Relaxed structures: Ta2O5

Biaxial strain was applied to Ta2O5 in the (001) plane. Positive strain is tensile. The atoms and the rest of the lattice relaxed, so that the only stress is the imposed one.

Ta2O5 (Pbam), -1% biaxial strain in the (001) plane, relaxed in PBEsol (VASP):
{"group": "Pbam", "cell": {"a": 5.646, "b": 11.839, "c": 3.56}, "sites": [["O", "2b", 0, 0, 0.5], ["O", "4g", 0.2161, 0.3906, 0], ["O", "4h", 0.0778, 0.2369, 0.5], ["Ta", "4h", 0.1717, 0.8604, 0.5]]}

Ta2O5 (Pbam), -2% biaxial strain in the (001) plane, relaxed in PBEsol (VASP):
{"group": "Pbam", "cell": {"a": 5.589, "b": 11.719, "c": 3.55}, "sites": [["O", "2b", 0, 0, 0.5], ["O", "4g", 0.2016, 0.3951, 0], ["O", "4h", 0.0603, 0.2391, 0.5], ["Ta", "4h", 0.1854, 0.8625, 0.5]]}

Ta2O5 (Pbam), -3% biaxial strain in the (001) plane, relaxed in PBEsol (VASP):
{"group": "Pbam", "cell": {"a": 5.532, "b": 11.6, "c": 3.547}, "sites": [["O", "2b", 0, 0, 0.5], ["O", "4g", 0.1896, 0.399, 0], ["O", "4h", 0.0436, 0.2416, 0.5], ["Ta", "4h", 0.1976, 0.8646, 0.5]]}

Ta2O5 (Pbam), -3% biaxial strain in the (001) plane, other dimensions held, relaxed in PBEsol (VASP):
{"group": "Pbam", "cell": {"a": 5.532, "b": 11.6, "c": 3.572}, "sites": [["O", "2b", 0, 0, 0.5], ["O", "4g", 0.1933, 0.398, 0], ["O", "4h", 0.0426, 0.2423, 0.5], ["Ta", "4h", 0.1972, 0.8644, 0.5]]}
